Triclinic Hf4Ni2AsP from first principles

Hf4Ni2AsP was built from Hf2NiP (P21/m) by replacing 50% of the P by As in an ordered pattern.

Method
The geometry is from r2SCAN (our DFT code, 500 eV cutoff) under symmetry constraints. Values from the hybrid HSE06 (our DFT code) follow a separate relaxation.

Computing times, on virtual CPUs of a shared AMD EPYC server
Method | k-points | One run
r2SCAN (our DFT code) | 6×6×5 | 3.5 min on 8 CPUs
r2SCAN (VASP) | 6×6×5 | not given
r2SCAN+rVV10 (our DFT code) | 6×6×5 | 2.7 min on 8 CPUs
OFR2 (VASP) | 6×6×5 | not given
HISS (our DFT code) | 6×6×5 | 2.6 min on 16 CPUs
HSE06 (our DFT code) | 6×6×5 | 2.6 min on 16 CPUs
One run is the wall time to compute the 16-atom cell from scratch, at fixed geometry with those k-points, plus any analysis of its bands, orbitals and charges, which differs between methods.

The properties listed below are for a state with no moment on Ni. The formation energy's elemental references include orthorhombic P. HSE06 tends to make a metal's bands too wide and its moments too large, so a GGA is often nearer to measurement. The density of states is a broadened average over interpolated bands, and can be 20% or more from the value at the Fermi level itself. The k-mesh alone can make changes of about 3% in the density of states, so its trend here is hardly resolved.

Structure
The crystal is triclinic (P-1). Its primitive cell in fractional coordinates:
a, b, c = 6.341, 6.333, 7.548 Å; α, β, γ = 107.19°, 107.18°, 69.58°
As 0.204 0.4514 0.2918
As 0.296 0.0486 0.7082
P 0.6992 0.9514 0.2896
P 0.8008 0.5486 0.7104
Ni 0.7053 0.9449 0.7928
Ni 0.1964 0.4582 0.7942
Ni 0.7947 0.5551 0.2072
Ni 0.3036 0.0418 0.2058
Hf 0.49 0.7286 0.4238
Hf 0.9723 0.2338 0.421
Hf 0.01 0.7714 0.5762
Hf 0.5277 0.2662 0.579
Hf 0.4824 0.7228 0.9311
Hf 0.9731 0.2334 0.9317
Hf 0.0176 0.7772 0.0689
Hf 0.5269 0.2666 0.0683

Properties
Method | Formation energy (eV/atom) | Volume per atom (Å³) | Density of states within 0.4 eV of E_F (states/eV per atom)
r2SCAN | −0.947 | 16.56 | 0.58
HSE06 | −0.964 | 16.60 | 0.42

It has no band gap in r2SCAN, and the states at the Fermi level are mainly Hf d and Ni d. It has none in HISS or HSE06 either.

Stability
At 0 K, the machine-learned potential MACE-MPA-0 finds no imaginary vibration in a supercell of 64 atoms. Its r2SCAN energy of mixing from Hf2NiP and Hf2NiAs in the P21/m structure is +3 meV/atom.